Trigonal Hf2V3Ni from first principles

Hf2V3Ni was built from Ta2V3Ni (R-3m) by replacing Ta by Hf.

Structure relaxed by r2SCAN in our DFT code. Also run on that structure: RPA@r2SCAN (VASP). Relaxed separately: the hybrid HSE06 (our DFT code) and PBEsol (our DFT code).

Computing times, on virtual CPUs of a shared Intel Xeon server
Method | k-points | One run
r2SCAN (our DFT code) | 10×10×10 | 2.5 min on 1 CPU
PBEsol (our DFT code) | 10×10×10 | 67 s on 1 CPU
r2SCAN+rVV10 (our DFT code) | 10×10×10 | 73 s on 1 CPU
HSE06 (our DFT code) | 8×8×8 | 69 s on 8 CPUs
RPA@r2SCAN (VASP) | n/a | not given
PBEsol+DMFT (w2dynamics) | 10×10×10 | not given
One run is the wall time to compute the 6-atom cell from scratch, at fixed geometry with those k-points, plus any analysis of its bands, orbitals and charges, which differs between methods. The RPA's time for a cell covers about twenty starts of its program, on the primitive cell and several k-meshes, which count as one run. DMFT's k-points and times are for primitive cells, which can have fewer atoms, and one run covers its bands and all the iterations of its loop.

The properties listed below are for a state with no moment on Ni. The RPA's numerical error is about 5 meV per atom in a crystal with a clear gap and 15 in one without, or at times three times that, so it doesn't resolve smaller differences. Its formation energies count from magnetic elements whose own energies can be 0.1 to 0.2 eV per atom off. HSE06 tends to make a metal's bands too wide and its moments too large, so a GGA is often nearer to measurement. The density of states is a broadened average over interpolated bands, and can be 20% or more from the value at the Fermi level itself.

The crystal is trigonal (R-3m). Its primitive cell in POSCAR format:
Hf2V3Ni
1.0
2.5094 1.4488 4.2655
-2.5094 1.4488 4.2655
0 -2.8975 4.2655
V Ni Hf
3 1 2
Direct
0 0 0.5
0.5 0 0
0 0.5 0
0 0 0
0.3738 0.3738 0.3738
0.6262 0.6262 0.6262

Formation energy (eV/atom): r2SCAN gives −0.167, HSE06 gives −0.115, PBEsol gives −0.182, RPA@r2SCAN gives −0.167
Volume per atom (Å³): r2SCAN gives 15.51, HSE06 gives 15.45, PBEsol gives 15.15
Bulk modulus (GPa): PBEsol gives 171
Density of states at E_F (states/eV per atom): r2SCAN gives 0.87, HSE06 gives 0.64, PBEsol gives 0.94
Shear modulus (GPa): PBEsol gives 69
Debye temperature from elasticity (K): PBEsol gives 347
Highest phonon at Γ (cm⁻¹): r2SCAN gives 310, HSE06 gives 297, PBEsol gives 317

It has no band gap in r2SCAN. It has none in HSE06 either. Dynamical mean-field theory (PBEsol+DMFT in w2dynamics; U = 8.5 eV and J = 0.93 eV on Ni d; U = 4.9 eV and J = 0.64 eV on V d) describes the paramagnet at 600 K. Such results depend on U and J. The paramagnet is a Fermi liquid. It has a mass enhancement of 1.3 and no large unscreened d moment.

At 0 K, r2SCAN finds no imaginary vibration at the zone centre.